Relaxed structures: Ta2C

The outermost plane of Ta on both faces of a (11-20) film of Ta2C was replaced by Zr, Nb or Hf. The film has 15 atoms in its cell. They relaxed, at the in-plane lattice that an earlier step gave it.

A (11-20) film of Ta2C, about 8 Å thick, relaxed in PBEsol:
15
Lattice="5.266 0 0 -1.8195 5.0433 0 0 0 19.1909" pbc="T T F"
C 2.633 0 6.551
Ta 0.904 1.119 6.642
Ta 2.543 3.924 6.642
Ta 3.516 1.275 8.021
C 1.723 2.522 8.013
Ta -0.069 3.768 8.021
C 2.633 0 9.595
Ta 0.934 1.248 9.595
Ta 2.512 3.796 9.595
Ta 3.516 1.275 11.17
C 1.723 2.522 11.178
Ta -0.069 3.768 11.17
Ta 0.904 1.119 12.548
Ta 2.543 3.924 12.548
C 2.633 0 12.64

A (11-20) film of Ta2C, about 8 Å thick, with Zr for the outermost Ta, relaxed in PBEsol:
15
Lattice="5.266 0 0 -1.8195 5.0433 0 0 0 19.0889" pbc="T T F"
Zr 0.886 1.276 6.36
Zr 2.561 3.767 6.36
C 2.633 0 6.51
Ta 3.466 1.272 7.973
C 1.723 2.522 7.974
Ta -0.02 3.771 7.973
C 2.633 0 9.544
Ta 0.907 1.264 9.544
Ta 2.539 3.779 9.544
Ta 3.466 1.272 11.116
C 1.723 2.522 11.115
Ta -0.02 3.771 11.116
C 2.633 0 12.579
Zr 0.886 1.276 12.729
Zr 2.561 3.767 12.729

A (11-20) film of Ta2C, about 8 Å thick, with Nb for the outermost Ta, relaxed in PBEsol:
15
Lattice="5.266 0 0 -1.8195 5.0433 0 0 0 19.0889" pbc="T T F"
C 2.633 0 6.524
Nb 0.888 1.114 6.583
Nb 2.558 3.929 6.583
Ta 3.505 1.281 7.978
C 1.723 2.522 7.953
Ta -0.058 3.763 7.978
C 2.633 0 9.544
Ta 0.93 1.241 9.544
Ta 2.517 3.802 9.544
Ta 3.505 1.281 11.111
C 1.723 2.522 11.136
Ta -0.058 3.763 11.111
Nb 0.888 1.114 12.506
Nb 2.558 3.929 12.506
C 2.633 0 12.565

A (11-20) film of Ta2C, about 8 Å thick, with Hf for the outermost Ta, relaxed in PBEsol:
15
Lattice="5.266 0 0 -1.8195 5.0433 0 0 0 19.0889" pbc="T T F"
Hf 0.885 1.268 6.403
Hf 2.562 3.775 6.403
C 2.633 0 6.503
Ta 3.476 1.272 7.968
C 1.723 2.522 7.977
Ta -0.029 3.771 7.968
C 2.633 0 9.544
Ta 0.912 1.265 9.544
Ta 2.534 3.778 9.544
Ta 3.476 1.272 11.121
C 1.723 2.522 11.112
Ta -0.029 3.771 11.121
C 2.633 0 12.586
Hf 0.885 1.268 12.686
Hf 2.562 3.775 12.686
